Relaxed structures: WSTe

Hydrostatic pressure was applied to WSTe. The atoms and the lattice relaxed at each pressure.

WSTe (R3m), relaxed in LDA (VASP):
{"group": "R3m", "cell": {"a": 3.305, "c": 19.448}, "sites": [["S", "3a", 0, 0, 0.5829], ["Te", "3a", 0, 0, 0.7565], ["W", "3a", 0, 0, 0.9919]]}

WSTe (R3m), at 1.5 GPa, relaxed in r2SCAN+D3(BJ) (VASP):
{"group": "R3m", "cell": {"a": 3.332, "c": 19.435}, "sites": [["S", "3a", 0, 0, 0.4171], ["Te", "3a", 0, 0, 0.2436], ["W", "3a", 0, 0, 0.008]]}

WSTe (R3m), at 1.5 GPa, relaxed in rev-vdW-DF2 (Quantum ESPRESSO):
{"group": "R3m", "cell": {"a": 3.339, "c": 19.433}, "sites": [["S", "3a", 0, 0, 0.4178], ["Te", "3a", 0, 0, 0.2428], ["W", "3a", 0, 0, 0.0081]]}

WSTe (R3m), at 1.5 GPa, relaxed in LDA (VASP):
{"group": "R3m", "cell": {"a": 3.292, "c": 19.066}, "sites": [["S", "3a", 0, 0, 0.5812], ["Te", "3a", 0, 0, 0.7584], ["W", "3a", 0, 0, 0.9917]]}

WSTe (R3m), at 1.5 GPa, relaxed in r2SCAN+rVV10 (VASP):
{"group": "R3m", "cell": {"a": 3.333, "c": 19.532}, "sites": [["S", "3a", 0, 0, 0.4167], ["Te", "3a", 0, 0, 0.2441], ["W", "3a", 0, 0, 0.008]]}

WSTe (R3m), at 3 GPa, relaxed in r2SCAN+D3(BJ) (VASP):
{"group": "R3m", "cell": {"a": 3.317, "c": 19.156}, "sites": [["S", "3a", 0, 0, 0.4183], ["Te", "3a", 0, 0, 0.2422], ["W", "3a", 0, 0, 0.0081]]}

WSTe (R3m), at 3 GPa, relaxed in rev-vdW-DF2 (Quantum ESPRESSO):
{"group": "R3m", "cell": {"a": 3.324, "c": 19.142}, "sites": [["S", "3a", 0, 0, 0.5808], ["Te", "3a", 0, 0, 0.7587], ["W", "3a", 0, 0, 0.9918]]}

WSTe (R3m), at 3 GPa, relaxed in LDA (VASP):
{"group": "R3m", "cell": {"a": 3.279, "c": 18.811}, "sites": [["S", "3a", 0, 0, 0.58], ["Te", "3a", 0, 0, 0.7597], ["W", "3a", 0, 0, 0.9916]]}

WSTe (R3m), at 3 GPa, relaxed in r2SCAN+rVV10 (VASP):
{"group": "R3m", "cell": {"a": 3.319, "c": 19.237}, "sites": [["S", "3a", 0, 0, 0.418], ["Te", "3a", 0, 0, 0.2426], ["W", "3a", 0, 0, 0.0081]]}

WSTe (R3m), at 4.5 GPa, relaxed in r2SCAN+D3(BJ) (VASP):
{"group": "R3m", "cell": {"a": 3.304, "c": 18.935}, "sites": [["S", "3a", 0, 0, 0.4194], ["Te", "3a", 0, 0, 0.2411], ["W", "3a", 0, 0, 0.0082]]}

WSTe (R3m), at 4.5 GPa, relaxed in rev-vdW-DF2 (Quantum ESPRESSO):
{"group": "R3m", "cell": {"a": 3.31, "c": 18.918}, "sites": [["S", "3a", 0, 0, 0.5798], ["Te", "3a", 0, 0, 0.7598], ["W", "3a", 0, 0, 0.9917]]}

WSTe (R3m), at 4.5 GPa, relaxed in LDA (VASP):
{"group": "R3m", "cell": {"a": 3.267, "c": 18.615}, "sites": [["S", "3a", 0, 0, 0.579], ["Te", "3a", 0, 0, 0.7608], ["W", "3a", 0, 0, 0.9915]]}

WSTe (R3m), at 4.5 GPa, relaxed in r2SCAN+rVV10 (VASP):
{"group": "R3m", "cell": {"a": 3.306, "c": 19.011}, "sites": [["S", "3a", 0, 0, 0.419], ["Te", "3a", 0, 0, 0.2415], ["W", "3a", 0, 0, 0.0082]]}
